Relaxed structures: Li3SbO4

Films of Li3SbO4 with (100) faces were cut to different thicknesses. Each has the bulk's composition, and bare surfaces. Indices refer to the conventional cell of the ordered crystal (I4/mmm). The in-plane lattice was held at the bulk's, and all atoms relaxed.

The (100) surface of Li3SbO4 (I4/mmm), 6.2 Å film, relaxed in PBEsol:
24
Lattice="4.1396 0 0 0 8.5757 0 0 0 17.1469" pbc="T T F"
O 2.07 2.436 6.239
O 2.07 6.14 6.239
Li 2.07 0 6.43
O 0 0 6.597
Li 0 2.034 6.552
O 0 4.288 6.575
Sb 2.07 4.288 6.555
Li 0 6.541 6.552
Sb 0 0 8.573
O 2.07 0 8.573
O 0 1.979 8.573
Li 2.07 2.059 8.573
Li 0 4.288 8.573
O 2.07 4.288 8.573
Li 2.07 6.517 8.573
O 0 6.597 8.573
O 0 0 10.55
Li 0 2.034 10.595
O 0 4.288 10.572
Sb 2.07 4.288 10.592
Li 0 6.541 10.595
Li 2.07 0 10.717
O 2.07 2.436 10.908
O 2.07 6.14 10.908

The (100) surface of Li3SbO4 (I4/mmm), 8.3 Å film, relaxed in PBEsol:
32
Lattice="4.1396 0 0 0 8.5757 0 0 0 19.2203" pbc="T T F"
O 2.07 2.453 6.183
O 2.07 6.122 6.183
Li 2.07 0 6.266
O 0 0 6.467
Li 0 2.106 6.461
Li 0 6.47 6.461
O 0 4.288 6.641
Sb 2.07 4.288 6.622
Sb 0 0 8.409
O 0 1.921 8.547
O 0 6.655 8.547
O 2.07 0 8.562
Li 0 4.288 8.646
O 2.07 4.288 8.604
Li 2.07 2.124 8.701
Li 2.07 6.451 8.701
Li 0 2.163 10.519
Li 0 6.412 10.519
O 0 0 10.616
Li 2.07 0 10.574
O 2.07 2.367 10.673
O 0 4.288 10.658
O 2.07 6.209 10.673
Sb 2.07 4.288 10.812
Sb 0 0 12.598
O 2.07 0 12.579
Li 2.07 2.182 12.759
O 2.07 4.288 12.754
Li 2.07 6.394 12.759
O 0 1.834 13.038
Li 0 4.288 12.954
O 0 6.741 13.038

The (100) surface of Li3SbO4 (I4/mmm), 10.4 Å film, relaxed in PBEsol:
40
Lattice="4.1396 0 0 0 8.5757 0 0 0 21.2938" pbc="T T F"
O 2.07 2.445 6.194
O 2.07 6.131 6.194
Li 2.07 0 6.364
Li 0 2.058 6.516
Li 0 6.518 6.516
O 0 0 6.558
O 0 4.288 6.616
Sb 2.07 4.288 6.571
Sb 0 0 8.519
O 2.07 0 8.611
O 0 1.938 8.574
Li 0 4.288 8.598
O 2.07 4.288 8.569
O 0 6.638 8.574
Li 2.07 2.085 8.673
Li 2.07 6.491 8.673
O 0 0 10.647
Li 2.07 0 10.647
Li 0 2.099 10.647
O 2.07 2.394 10.647
O 0 4.288 10.647
Sb 2.07 4.288 10.647
O 2.07 6.182 10.647
Li 0 6.477 10.647
Li 2.07 2.085 12.621
Li 2.07 6.491 12.621
O 2.07 0 12.682
O 0 1.938 12.72
Li 0 4.288 12.696
O 2.07 4.288 12.724
O 0 6.638 12.72
Sb 0 0 12.774
O 0 0 14.736
O 0 4.288 14.678
Sb 2.07 4.288 14.722
Li 0 2.058 14.778
Li 0 6.518 14.778
Li 2.07 0 14.93
O 2.07 2.445 15.1
O 2.07 6.131 15.1
